Crystal record: PtCdInZn (P4mm)

PtCdInZn was modelled from PtCd2Zn (P4/mmm; itself made from AgCd by substitution) by replacing 50% of the Cd by In in an ordered pattern.

Method
We optimised the atoms and lattice with plane-wave PBEsol in VASP, keeping the symmetry. For comparison we relaxed it with the machine-learned potential MACE-MPA-0.

Computing times, on virtual CPUs of a shared server
Method | k-points | One run
PBEsol (VASP) | 10×10×6 | 66 s on 1 CPU
MACE-MPA-0 | n/a | under 1 s on 1 CPU
One run is the wall time to compute the 4-atom cell from scratch, at fixed geometry with those k-points, plus any analysis of its bands, orbitals and charges, which differs between methods.

A machine-learned potential finds that this structure, once disturbed, distorts and gains at least 11 meV per atom. The density of states is a broadened average over interpolated bands, and can be 20% or more from the value at the Fermi level itself. The Fermi velocity is from interpolated bands, which at times puts it 10 to 20% too low.

Properties
Formation energy (eV/atom): PBEsol gives −0.191, MACE-MPA-0 gives −0.174
Volume per atom (Å³): PBEsol gives 17.66, MACE-MPA-0 gives 18.77
Bulk modulus (GPa): MACE-MPA-0 gives 86
Density of states at E_F (states/eV per atom): PBEsol gives 0.25
Mean Fermi velocity (10⁵ m/s): PBEsol gives 10.2

It has no band gap in PBEsol.

Stability
At 0 K, MACE-MPA-0 finds no imaginary vibration in a supercell of 32 atoms.

Structure
The crystal is tetragonal (P4mm). Its primitive cell in extended XYZ format, in Å:
4
Lattice="0 3.5491 0 0 0 3.5491 5.6085 0 0" pbc="T T T"
Zn 5.547 0 0
In 1.472 1.775 1.775
Cd 4.241 1.775 1.775
Pt 2.761 0 0